Computed properties of KNaBaSnO4 (P-1)

This crystal was modelled from K2BaTiO4 (C2/m; itself made from RbYO2 by substitution) by replacing Ti by Sn, then replacing 50% of the K by Na in an ordered pattern.

How was it computed?
PBEsol: plane-wave DFT (VASP), gave the structure
MACE-MPA-0: machine-learned potential, relaxed for itself
LAK: meta-GGA DFT (VASP), at the PBEsol geometry

Computing times, on virtual CPUs of a shared server
Method | k-points | One run
PBEsol (VASP) | 4×5×4 | 3.8 min on 6 CPUs
LAK (VASP) | 4×5×4 | 4 min on 12 CPUs
MACE-MPA-0 | n/a | under 1 s on 1 CPU
One run is the wall time to compute the 16-atom cell from scratch, at fixed geometry with those k-points, plus any analysis of its bands, orbitals and charges, which differs between methods.

What does the calculation predict?
Property | Method and value
Band gap (eV) | PBEsol gives 1.45, LAK gives 1.97
Formation energy (eV/atom) | PBEsol gives −1.847, MACE-MPA-0 gives −1.888
Volume per atom (Å³) | PBEsol gives 16.59, MACE-MPA-0 gives 17.45
Bulk modulus (GPa) | MACE-MPA-0 gives 43
Harmonic-mean electron mass (m_e) | PBEsol gives 0.337

In PBEsol the gap is nearly direct in this ordered cell; the valence edge is mainly O p.

What is known of its stability?
At 0 K, MACE-MPA-0 finds no imaginary vibration in a supercell of 64 atoms. Its PBEsol energy of mixing from K2BaSnO4 and Na2BaSnO4 in the C2/m structure is +14 meV/atom.

Where are the atoms?
The crystal is triclinic (P-1). Its primitive cell in fractional coordinates:
a, b, c = 6.229, 6.848, 7.373 Å; α, β, γ = 117.7°, 88.59°, 106.22°
O 0.1923 0.9918 0.8962
O 0.1959 0.5012 0.8914
O 0.8077 0.5082 0.1038
O 0.8041 0.9988 0.1086
O 0.2007 0.4438 0.2754
O 0.205 0.9382 0.2819
O 0.7993 0.0562 0.7246
O 0.795 0.5618 0.7181
Na 0.449 0.7094 0.1878
Na 0.551 0.7906 0.8122
K 0.5008 0.2404 0.225
K 0.4992 0.2596 0.775
Sn 0 0.25 0
Sn 0 0.75 0
Ba 0 0.75 0.5
Ba 0 0.25 0.5